Relaxed structures: Cu2HgSiTe4

In Cu2HgSiTe4, every Cu atom was replaced by Li, Ag or Au. Each began in the structure of Cu2HgSiTe4, and the atoms and the lattice relaxed within its symmetry.

Cu2HgSiTe4 (I-42m), relaxed in WC (SIESTA):
{"group": "I-42m", "cell": {"a": 6.151, "c": 11.843}, "sites": [["Cu", "4d", 0, 0.5, 0.25], ["Hg", "2a", 0, 0, 0], ["Si", "2b", 0, 0, 0.5], ["Te", "8i", 0.2314, 0.2314, 0.3643]]}

Li2HgSiTe4 (I-42m), relaxed in PBEsol (our DFT code):
{"group": "I-42m", "cell": {"a": 6.164, "c": 12.48}, "sites": [["Hg", "2a", 0, 0, 0], ["Li", "4d", 0, 0.5, 0.25], ["Si", "2b", 0, 0, 0.5], ["Te", "8i", 0.2269, 0.2269, 0.3749]]}

Au2HgSiTe4 (I-42m), relaxed in r2SCAN (our DFT code):
{"group": "I-42m", "cell": {"a": 6.354, "c": 12.272}, "sites": [["Au", "4d", 0, 0.5, 0.25], ["Hg", "2a", 0, 0, 0], ["Si", "2b", 0, 0, 0.5], ["Te", "8i", 0.228, 0.228, 0.3745]]}

Au2HgSiTe4 (I-42m), relaxed in LDA (Quantum ESPRESSO):
{"group": "I-42m", "cell": {"a": 6.264, "c": 12.114}, "sites": [["Au", "4d", 0, 0.5, 0.25], ["Hg", "2a", 0, 0, 0], ["Si", "2b", 0, 0, 0.5], ["Te", "8i", 0.2308, 0.2308, 0.3737]]}

Au2HgSiTe4 (I-42m), relaxed in WC (SIESTA):
{"group": "I-42m", "cell": {"a": 6.338, "c": 12.398}, "sites": [["Au", "4d", 0, 0.5, 0.25], ["Hg", "2a", 0, 0, 0], ["Si", "2b", 0, 0, 0.5], ["Te", "8i", 0.231, 0.231, 0.3751]]}
